Relaxed structures: Hf2ZrTiO8

In Hf2ZrTiO8, every Zr atom was replaced by Ge, Nb or Mo. Each began in the structure of Hf2ZrTiO8, and the atoms and the lattice relaxed within its symmetry.

Hf2GeTiO8 (P-42m), relaxed in PBEsol (VASP):
{"group": "P-42m", "cell": {"a": 5.032, "c": 4.799}, "sites": [["Ge", "1a", 0, 0, 0], ["Hf", "2f", 0, 0.5, 0.5], ["O", "4n", 0.1938, 0.1938, 0.7634], ["O", "4n", 0.3108, 0.3108, 0.2735], ["Ti", "1d", 0.5, 0.5, 0]]}

Hf2NbTiO8 (P-42m), spin-polarized, relaxed in PBEsol (VASP):
{"group": "P-42m", "cell": {"a": 5.029, "c": 4.961}, "sites": [["Hf", "2f", 0, 0.5, 0.5], ["Nb", "1a", 0, 0, 0], ["O", "4n", 0.1995, 0.1995, 0.718], ["O", "4n", 0.2944, 0.2944, 0.2327], ["Ti", "1d", 0.5, 0.5, 0]]}

Hf2GeTiO8 (P-42m), held on the lattice of Hf2ZrTiO8, relaxed in PBEsol (VASP):
{"group": "P-42m", "cell": {"a": 5.024, "c": 5.037}, "sites": [["Ge", "1a", 0, 0, 0], ["Hf", "2f", 0, 0.5, 0.5], ["O", "4n", 0.1951, 0.1951, 0.7695], ["O", "4n", 0.3116, 0.3116, 0.2768], ["Ti", "1d", 0.5, 0.5, 0]]}
